HgTlCl (P4/nmm)

The starting structure is a calculated one from the Alexandria database (agm005609819).

How was it computed?
The geometry is from r2SCAN (our DFT code, 500 eV cutoff) under symmetry constraints. Values from PBEsol (Quantum ESPRESSO) follow a separate relaxation.

Computing times, on virtual CPUs of a shared AMD EPYC server
Method | k-points | One run
r2SCAN (our DFT code) | 5×5×3 | 22 s on 1 CPU
r2SCAN (VASP) | 5×5×3 | not given
PBEsol (Quantum ESPRESSO) | 5×5×3 | not given
TASK (VASP) | 5×5×3 | not given
r2SCAN+SOC (our DFT code) | 5×5×3 | 34 s on 1 CPU
HSE12 (our DFT code) | 4×4×2 | 69 s on 1 CPU
HSE06 (VASP) | 4×4×2 | not given
One run is the wall time to compute the 6-atom cell from scratch, at fixed geometry with those k-points, plus any analysis of its bands, orbitals and charges, which differs between methods. Semilocal runs correct the energies, forces and stresses of HSE12 (our DFT code) and HSE06 (VASP) for a coarse k-mesh, and a single run's time leaves them out.

What does the calculation predict?
Property | r2SCAN | PBEsol
Formation energy (eV/atom) | −0.760 | −0.611
Volume per atom (Å³) | 30.19 | 28.10
Bulk modulus (GPa) | n/a | 24
Shear modulus (GPa) | n/a | 7
Debye temperature from elasticity (K) | n/a | 102
Highest TO phonon at Γ (cm⁻¹) | n/a | 111

It has no band gap in r2SCAN. It has none in HSE12 or HSE06 either. The machine-learned potential SevenNet-l3i5 has no result, as it relaxes the parent to another structure.

What is known of its stability?
At 0 K, PBEsol finds no imaginary vibration at the zone centre.

Where are the atoms?
The crystal is tetragonal (P4/nmm). Its primitive cell in fractional coordinates:
a, b, c = 4.459, 4.459, 9.111 Å; α, β, γ = 90°, 90°, 90°
Cl 0.25 0.25 0.6412
Cl 0.75 0.75 0.3588
Hg 0.75 0.25 0
Hg 0.25 0.75 0
Tl 0.25 0.25 0.3143
Tl 0.75 0.75 0.6857